Relaxed structures: LaBiS

Biaxial strain was applied to LaBiS in the (001) plane. Positive strain is tensile. The atoms and the rest of the lattice relaxed, so that the only stress is the imposed one.

LaBiS (P4/nmm), relaxed in r2SCAN (VASP):
{"group": "P4/nmm", "origin": 2, "cell": {"a": 4.297, "c": 9.148}, "sites": [["Bi", "2a", 0.25, 0.75, 0], ["La", "2c", 0.25, 0.25, 0.3133], ["S", "2c", 0.25, 0.25, 0.6274]]}

LaBiS (P4/nmm), -0.8% biaxial strain in the (001) plane, relaxed in r2SCAN (VASP):
{"group": "P4/nmm", "origin": 2, "cell": {"a": 4.263, "c": 9.175}, "sites": [["Bi", "2a", 0.25, 0.75, 0], ["La", "2c", 0.25, 0.25, 0.3129], ["S", "2c", 0.25, 0.25, 0.6273]]}

LaBiS (P4/nmm), -0.8% biaxial strain in the (001) plane, relaxed in PBEsol (GPAW):
{"group": "P4/nmm", "origin": 2, "cell": {"a": 4.212, "c": 9.014}, "sites": [["Bi", "2a", 0.25, 0.75, 0], ["La", "2c", 0.25, 0.25, 0.3143], ["S", "2c", 0.25, 0.25, 0.6308]]}

LaBiS (P4/nmm), -1.6% biaxial strain in the (001) plane, relaxed in r2SCAN (VASP):
{"group": "P4/nmm", "origin": 2, "cell": {"a": 4.229, "c": 9.204}, "sites": [["Bi", "2a", 0.25, 0.75, 0], ["La", "2c", 0.25, 0.25, 0.3125], ["S", "2c", 0.25, 0.25, 0.6272]]}

LaBiS (P4/nmm), -1.6% biaxial strain in the (001) plane, relaxed in PBEsol (GPAW):
{"group": "P4/nmm", "origin": 2, "cell": {"a": 4.178, "c": 9.041}, "sites": [["Bi", "2a", 0.25, 0.75, 0], ["La", "2c", 0.25, 0.25, 0.3139], ["S", "2c", 0.25, 0.25, 0.6305]]}

LaBiS (P4/nmm), -2.4% biaxial strain in the (001) plane, relaxed in r2SCAN (VASP):
{"group": "P4/nmm", "origin": 2, "cell": {"a": 4.194, "c": 9.234}, "sites": [["Bi", "2a", 0.25, 0.75, 0], ["La", "2c", 0.25, 0.25, 0.3121], ["S", "2c", 0.25, 0.25, 0.627]]}

LaBiS (P4/nmm), -2.4% biaxial strain in the (001) plane, relaxed in PBEsol (GPAW):
{"group": "P4/nmm", "origin": 2, "cell": {"a": 4.144, "c": 9.07}, "sites": [["Bi", "2a", 0.25, 0.75, 0], ["La", "2c", 0.25, 0.25, 0.3135], ["S", "2c", 0.25, 0.25, 0.6301]]}

LaBiS (P4/nmm), -2.4% biaxial strain in the (001) plane, other dimensions held, relaxed in r2SCAN (VASP):
{"group": "P4/nmm", "origin": 2, "cell": {"a": 4.194, "c": 9.148}, "sites": [["Bi", "2a", 0.25, 0.75, 0], ["La", "2c", 0.25, 0.25, 0.3121], ["S", "2c", 0.25, 0.25, 0.6279]]}

LaBiS (P4/nmm), -2.4% biaxial strain in the (001) plane, other dimensions held, relaxed in PBEsol (GPAW):
{"group": "P4/nmm", "origin": 2, "cell": {"a": 4.144, "c": 8.985}, "sites": [["Bi", "2a", 0.25, 0.75, 0], ["La", "2c", 0.25, 0.25, 0.3135], ["S", "2c", 0.25, 0.25, 0.6312]]}
